HfMo3Cr2N6 (P3m1)

The starting structure is that of MoN (P6_3/mmc), with 1/6 of the Mo replaced by Hf and 1/3 of the Mo replaced by Cr in one ordered arrangement.

r2SCAN: meta-GGA DFT (VASP), gave the structure
PBEsol: plane-wave DFT (VASP), relaxed for itself
MACE-MPA-0: machine-learned potential, relaxed for itself

Computing times, on virtual CPUs of a shared Intel Xeon server
Method | k-points | One run
r2SCAN (VASP) | 13×13×2 | not given
r2SCAN (GPAW) | 13×13×2 | 4.2 min on 8 CPUs
PBEsol (VASP) | 13×13×2 | not given
rSCAN (VASP) | 13×13×2 | not given
MACE-MPA-0 | n/a | under 1 s on 1 CPU
One run is the wall time to compute the 12-atom cell from scratch, at fixed geometry with those k-points, plus any analysis of its bands, orbitals and charges, which differs between methods.

A machine-learned potential finds that this structure, once disturbed, distorts and gains at least 8 meV per atom. The properties listed below are for a state with no moment on Cr. The density of states is a broadened average over interpolated bands, and can be 20% or more from the value at the Fermi level itself.

The crystal is trigonal, P3m1 (No. 156), with a = 2.851 Å, c = 16.498 Å. Its sites are N 1c (2/3, 1/3, 0.0825), 1b (1/3, 2/3, 0.2657), 1c (2/3, 1/3, 0.4162), 1b (1/3, 2/3, 0.5880), 1c (2/3, 1/3, 0.7375), 1b (1/3, 2/3, 0.9094); Cr 1a (0, 0, 0.3409), 1a (0, 0, 0.6635); Mo 1a (0, 0, 0.9966), 1a (0, 0, 0.5018), 1a (0, 0, 0.8236); Hf 1a (0, 0, 0.1743).

Formation energy (eV/atom): r2SCAN gives −0.623, PBEsol gives −0.757, MACE-MPA-0 gives −0.522
Volume per atom (Å³): r2SCAN gives 9.68, PBEsol gives 9.46, MACE-MPA-0 gives 9.87
Bulk modulus (GPa): MACE-MPA-0 gives 331
Density of states within 0.4 eV of E_F (states/eV per atom): r2SCAN gives 0.55, PBEsol gives 0.55

It has no band gap in r2SCAN, and the states at the Fermi level are mainly Cr d and Mo d.

At 0 K, MACE-MPA-0 finds it unstable, with imaginary vibration in a supercell of 48 atoms (down to 77i cm⁻¹).